Relaxed structures: HfTi3Si4

The amount of Ge in HfTi3Si4 was varied, by putting it in place of one Si atom (site 4 of 4) in cells of 32, 16 and 8 atoms. In each cell the atoms and the lattice relaxed.

Ge substituting for Si (site 4 of 4) in HfTi3Si4 (Pm), 6.25% Ge, relaxed in PBE (GPAW):
32
Lattice="-5.0662 0 -6.643 5.1204 0 -6.6844 5.0933 -7.3787 -0.0207" pbc="T T T"
Hf 0.706 -1.85 -12.154
Ti 3.237 -3.691 -11.181
Si 5.87 -7.377 -10.241
Si 0.779 -3.686 -10.209
Si 4.37 -5.534 -9.692
Si -0.721 -1.843 -9.673
Ti 7.027 -5.534 -8.857
Ti 1.931 -5.534 -8.841
Ti 1.936 -1.837 -8.84
Ti 4.483 -3.67 -7.871
Ti -0.61 -0.019 -7.851
Ti -0.625 -3.689 -7.84
Si 6.956 -7.377 -7.06
Si 1.842 -3.67 -7.053
Si 6.956 -3.691 -7.06
Si -3.251 -0.019 -7.032
Ge 3.34 -5.534 -6.385
Si 8.399 -5.534 -6.438
Si -1.795 -1.844 -6.391
Si 3.299 -1.845 -6.412
Hf 0.674 -5.534 -5.494
Hf 5.816 -5.534 -5.489
Hf 0.679 -1.839 -5.49
Ti 8.303 -7.377 -4.538
Ti 3.203 -3.666 -4.491
Ti -1.89 -0.024 -4.47
Si 0.75 -3.691 -3.557
Si 0.752 -0.003 -3.545
Si 4.343 -5.534 -3.031
Si -0.748 -1.847 -3.009
Ti 1.909 -1.853 -2.176
Ti -0.652 -0.001 -1.177

Ge substituting for Si (site 4 of 4) in HfTi3Si4 (Pm), 12.5% Ge, relaxed in PBE (GPAW):
16
Lattice="-5.1022 3.6954 0.0189 5.1022 3.6954 -0.0189 0.0247 -3.6954 -6.6739" pbc="T T T"
Si -1.798 -1.848 -6.405
Ge -1.761 1.848 -6.377
Hf 0.67 -1.848 -5.5
Hf 0.719 1.848 -5.478
Ti -1.895 -0.026 -4.477
Ti 3.207 0.026 -4.496
Si 0.749 -0.004 -3.556
Si 0.749 3.7 -3.556
Si -0.752 1.848 -3.029
Si 4.355 1.848 -3.021
Ti -3.186 1.848 -2.164
Ti 1.903 1.848 -2.185
Ti -0.647 0.023 -1.193
Ti -0.647 3.673 -1.193
Si -3.287 3.68 -0.371
Si 1.815 3.711 -0.39

Ge substituting for Si (site 4 of 4) in HfTi3Si4 (Pm), 25% Ge, relaxed in PBE (GPAW):
8
Lattice="0 -3.7074 0 -5.1184 0 0.0152 0.0199 0 -6.6985" pbc="T T T"
Ge -1.771 -1.854 -6.403
Hf -4.411 -1.854 -5.482
Ti -1.907 0 -4.466
Si -4.373 0 -3.555
Si -0.749 -1.854 -3.028
Ti -3.204 -1.854 -2.185
Ti -0.653 0 -1.221
Si -3.326 0 -0.392
